Relaxed structures: BaSrAu2P2

In BaSrAu2P2, a fraction x of the P atoms was replaced by As. Every composition used one cell of 12 atoms with 4 of these sites, and the atoms and the lattice relaxed.

BaSrAu2P2 (I-4m2), relaxed in r2SCAN:
{"group": "I-4m2", "cell": {"a": 4.407, "c": 15.144}, "sites": [["Au", "4e", 0, 0, 0.4089], ["Ba", "2a", 0, 0, 0], ["P", "4f", 0, 0.5, 0.6744], ["Sr", "2c", 0, 0.5, 0.25]]}

BaSrAu2P2 (started in I-4m2), relaxed in PBEsol (doubtful: it relaxed to a cell whose proportions differ from the given one's by over 8%):
{"group": "F222", "cell": {"a": 6.159, "b": 6.16, "c": 14.956}, "sites": [["Au", "8g", 0, 0, 0.4083], ["Ba", "4a", 0, 0, 0], ["P", "8h", 0.25, 0.25, 0.1735], ["Sr", "4d", 0.25, 0.25, 0.75]]}

BaSrAu2P2 (I-4m2), relaxed in HSE06:
{"group": "I-4m2", "cell": {"a": 4.407, "c": 15.135}, "sites": [["Au", "4e", 0, 0, 0.4088], ["Ba", "2a", 0, 0, 0], ["P", "4f", 0, 0.5, 0.6744], ["Sr", "2c", 0, 0.5, 0.25]]}

Ba2Sr2Au4AsP3 (C2), relaxed in PBEsol (doubtful: it relaxed to a cell whose proportions differ from the given one's by over 8%):
{"group": "C2", "cell": {"a": 6.192, "b": 15.104, "c": 6.194, "beta": 90.66}, "sites": [["As", "2b", 0, 0.5779, 0.5], ["Au", "4c", 0.2393, 0.1609, 0.7617], ["Au", "4c", 0.2487, 0.8421, 0.2478], ["Ba", "4c", 0.2479, 0.7504, 0.7478], ["P", "2a", 0, 0.0749, 0], ["P", "2a", 0, 0.923, 0], ["P", "2b", 0, 0.4177, 0.5], ["Sr", "2a", 0, 0.4997, 0], ["Sr", "2b", 0, 0.9999, 0.5]]}

Ba2Sr2Au4AsP3 (C2), relaxed in HSE06:
{"group": "C2", "cell": {"a": 6.265, "b": 15.282, "c": 6.266, "beta": 90.54}, "sites": [["As", "2a", 0, 0.077, 0], ["Au", "4c", 0.2396, 0.6612, 0.2615], ["Au", "4c", 0.2489, 0.3416, 0.7477], ["Ba", "4c", 0.2481, 0.2505, 0.2477], ["P", "2a", 0, 0.9188, 0], ["P", "2b", 0, 0.424, 0.5], ["P", "2b", 0, 0.5742, 0.5], ["Sr", "2a", 0, 0.4999, 0], ["Sr", "2b", 0, 0.9997, 0.5]]}

BaSrAu2AsP (C2221), relaxed in PBEsol (doubtful: it relaxed to a cell whose proportions differ from the given one's by over 8%):
{"group": "C222_1", "cell": {"a": 6.225, "b": 15.27, "c": 6.228}, "sites": [["As", "4b", 0, 0.1716, 0.75], ["Au", "8c", 0.2409, 0.4107, 0.5095], ["Ba", "4a", 0.2463, 0, 0.5], ["P", "4b", 0, 0.3307, 0.75], ["Sr", "4b", 0, 0.2502, 0.25]]}

BaSrAu2AsP (C2221), relaxed in HSE06:
{"group": "C222_1", "cell": {"a": 6.297, "b": 15.441, "c": 6.3}, "sites": [["As", "4b", 0, 0.1727, 0.75], ["Au", "8c", 0.2412, 0.4111, 0.5092], ["Ba", "4a", 0.2467, 0, 0.5], ["P", "4b", 0, 0.3299, 0.75], ["Sr", "4b", 0, 0.2502, 0.25]]}

Ba2Sr2Au4As3P (C2), relaxed in PBEsol (doubtful: it relaxed to a cell whose proportions differ from the given one's by over 8%):
{"group": "C2", "cell": {"a": 6.256, "b": 15.425, "c": 6.258, "beta": 90.54}, "sites": [["As", "2a", 0, 0.0813, 0], ["As", "2a", 0, 0.9166, 0], ["As", "2b", 0, 0.5768, 0.5], ["Au", "4c", 0.2398, 0.34, 0.7389], ["Au", "4c", 0.2485, 0.6637, 0.2515], ["Ba", "4c", 0.2484, 0.75, 0.7513], ["P", "2b", 0, 0.4188, 0.5], ["Sr", "2a", 0, 0.4995, 0], ["Sr", "2b", 0, 0.9998, 0.5]]}

Ba2Sr2Au4As3P (C2), relaxed in HSE06:
{"group": "C2", "cell": {"a": 6.33, "b": 15.592, "c": 6.331, "beta": 90.48}, "sites": [["As", "2a", 0, 0.0759, 0], ["As", "2b", 0, 0.4177, 0.5], ["As", "2b", 0, 0.5805, 0.5], ["Au", "4c", 0.2402, 0.8397, 0.2392], ["Au", "4c", 0.2486, 0.1638, 0.7516], ["Ba", "4c", 0.2486, 0.25, 0.2514], ["P", "2a", 0, 0.9196, 0], ["Sr", "2a", 0, 0.4998, 0], ["Sr", "2b", 0, 0.9996, 0.5]]}

BaSrAu2As2 (I-4m2), relaxed in r2SCAN:
{"group": "I-4m2", "cell": {"a": 4.493, "c": 15.773}, "sites": [["As", "4f", 0, 0.5, 0.6689], ["Au", "4e", 0, 0, 0.4135], ["Ba", "2a", 0, 0, 0], ["Sr", "2c", 0, 0.5, 0.25]]}

BaSrAu2As2 (started in I-4m2), relaxed in PBEsol (doubtful: it relaxed to a cell whose proportions differ from the given one's by over 8%):
{"group": "F222", "cell": {"a": 6.286, "b": 6.287, "c": 15.594}, "sites": [["As", "8h", 0.25, 0.25, 0.1682], ["Au", "8g", 0, 0, 0.4131], ["Ba", "4a", 0, 0, 0], ["Sr", "4d", 0.25, 0.25, 0.75]]}

BaSrAu2As2 (I-4m2), relaxed in HSE06:
{"group": "I-4m2", "cell": {"a": 4.498, "c": 15.754}, "sites": [["As", "4f", 0, 0.5, 0.6691], ["Au", "4e", 0, 0, 0.4132], ["Ba", "2a", 0, 0, 0], ["Sr", "2c", 0, 0.5, 0.25]]}
